Relaxed structures: Si5C3

In Si5C3, a fraction x of the Si atoms was replaced by Ge. Every composition used one cell of 8 atoms with 5 of these sites, and the atoms and the lattice relaxed.

Si5C3 (I-42m), relaxed in r2SCAN (VASP):
{"group": "I-42m", "cell": {"a": 4.646, "c": 9.208}, "sites": [["C", "2b", 0, 0, 0.5], ["C", "4d", 0, 0.5, 0.25], ["Si", "2a", 0, 0, 0], ["Si", "8i", 0.221, 0.221, 0.3646]]}

Si5C3 (I-42m), relaxed in PBEsol (GPAW):
{"group": "I-42m", "cell": {"a": 4.65, "c": 9.192}, "sites": [["C", "2b", 0, 0, 0.5], ["C", "4d", 0, 0.5, 0.25], ["Si", "2a", 0, 0, 0], ["Si", "8i", 0.22, 0.22, 0.364]]}

Si5C3 (I-42m), relaxed in rev-vdW-DF2 (VASP):
{"group": "I-42m", "cell": {"a": 4.662, "c": 9.227}, "sites": [["C", "2b", 0, 0, 0.5], ["C", "4d", 0, 0.5, 0.25], ["Si", "2a", 0, 0, 0], ["Si", "8i", 0.2206, 0.2206, 0.3645]]}

Si5C3 (I-42m), relaxed in BEEF-vdW (VASP):
{"group": "I-42m", "cell": {"a": 4.665, "c": 9.239}, "sites": [["C", "2b", 0, 0, 0.5], ["C", "4d", 0, 0.5, 0.25], ["Si", "2a", 0, 0, 0], ["Si", "8i", 0.221, 0.221, 0.3646]]}

Si3Ge2C3 (C2), relaxed in r2SCAN (VASP):
{"group": "C2", "cell": {"a": 10.469, "b": 4.741, "c": 4.743, "beta": 116.04}, "sites": [["C", "2a", 0, 0.521, 0], ["C", "4c", 0.25, 0.4957, 0.7674], ["Ge", "4c", 0.1328, 0.2774, 0.3564], ["Si", "2b", 0, 0.9864, 0.5], ["Si", "4c", 0.136, 0.7232, 0.9134]]}

Si3Ge2C3 (C2), relaxed in PBEsol (GPAW):
{"group": "C2", "cell": {"a": 10.463, "b": 4.745, "c": 4.746, "beta": 116.09}, "sites": [["C", "2b", 0, 0.5213, 0.5], ["C", "4c", 0.25, 0.4956, 0.2668], ["Ge", "4c", 0.1333, 0.2785, 0.8559], ["Si", "2a", 0, 0.9856, 0], ["Si", "4c", 0.1366, 0.7224, 0.4149]]}

Si2Ge3C3 (Cm), relaxed in r2SCAN (VASP):
{"group": "Cm", "cell": {"a": 6.797, "b": 6.756, "c": 5.813, "beta": 125.16}, "sites": [["C", "2a", 0.0059, 0.5, 0.9914], ["C", "4b", 0.0014, 0.2586, 0.5067], ["Ge", "2a", 0.1443, 0, 0.7355], ["Ge", "4b", 0.1345, 0.2753, 0.268], ["Si", "2a", 0.0874, 0.5, 0.7287], ["Si", "2a", 0.4906, 0.5, 0.9949]]}

Si2Ge3C3 (Cm), relaxed in PBEsol (GPAW):
{"group": "Cm", "cell": {"a": 6.803, "b": 6.762, "c": 5.811, "beta": 125.22}, "sites": [["C", "2a", 0.006, 0.5, 0.9915], ["C", "4b", 0.0015, 0.2583, 0.5069], ["Ge", "2a", 0.1448, 0, 0.7345], ["Ge", "4b", 0.1351, 0.2763, 0.2692], ["Si", "2a", 0.086, 0.5, 0.7275], ["Si", "2a", 0.49, 0.5, 0.9945]]}

Si2Ge3C3 (Cm), relaxed in rev-vdW-DF2 (VASP):
{"group": "Cm", "cell": {"a": 6.859, "b": 6.811, "c": 5.855, "beta": 125.15}, "sites": [["C", "2a", 0.0067, 0.5, 0.9899], ["C", "4b", 0.0018, 0.2601, 0.5078], ["Ge", "2a", 0.1447, 0, 0.7359], ["Ge", "4b", 0.1348, 0.2755, 0.2683], ["Si", "2a", 0.0869, 0.5, 0.7281], ["Si", "2a", 0.4886, 0.5, 0.9939]]}

Si2Ge3C3 (Cm), relaxed in BEEF-vdW (VASP):
{"group": "Cm", "cell": {"a": 6.86, "b": 6.816, "c": 5.861, "beta": 125.15}, "sites": [["C", "2a", 0.0063, 0.5, 0.9905], ["C", "4b", 0.0017, 0.2597, 0.5073], ["Ge", "2a", 0.1443, 0, 0.736], ["Ge", "4b", 0.1345, 0.2751, 0.2678], ["Si", "2a", 0.0877, 0.5, 0.7288], ["Si", "2a", 0.4893, 0.5, 0.9944]]}

SiGe4C3 (I-42m), relaxed in r2SCAN (VASP):
{"group": "I-42m", "cell": {"a": 4.842, "c": 9.609}, "sites": [["C", "2b", 0, 0, 0.5], ["C", "4d", 0, 0.5, 0.25], ["Ge", "8i", 0.2249, 0.2249, 0.3665], ["Si", "2a", 0, 0, 0]]}

SiGe4C3 (I-42m), relaxed in PBEsol (GPAW):
{"group": "I-42m", "cell": {"a": 4.846, "c": 9.601}, "sites": [["C", "2b", 0, 0, 0.5], ["C", "4d", 0, 0.5, 0.25], ["Ge", "8i", 0.2239, 0.2239, 0.3659], ["Si", "2a", 0, 0, 0]]}

Ge5C3 (I-42m), relaxed in PBEsol (GPAW):
{"group": "I-42m", "cell": {"a": 4.87, "c": 9.629}, "sites": [["C", "2b", 0, 0, 0.5], ["C", "4d", 0, 0.5, 0.25], ["Ge", "2a", 0, 0, 0], ["Ge", "8i", 0.2214, 0.2214, 0.3651]]}

Ge5C3 (I-42m), relaxed in rev-vdW-DF2 (VASP):
{"group": "I-42m", "cell": {"a": 4.925, "c": 9.737}, "sites": [["C", "2b", 0, 0, 0.5], ["C", "4d", 0, 0.5, 0.25], ["Ge", "2a", 0, 0, 0], ["Ge", "8i", 0.2216, 0.2216, 0.3653]]}

Ge5C3 (I-42m), relaxed in BEEF-vdW (VASP):
{"group": "I-42m", "cell": {"a": 4.929, "c": 9.754}, "sites": [["C", "2b", 0, 0, 0.5], ["C", "4d", 0, 0.5, 0.25], ["Ge", "2a", 0, 0, 0], ["Ge", "8i", 0.222, 0.222, 0.3656]]}
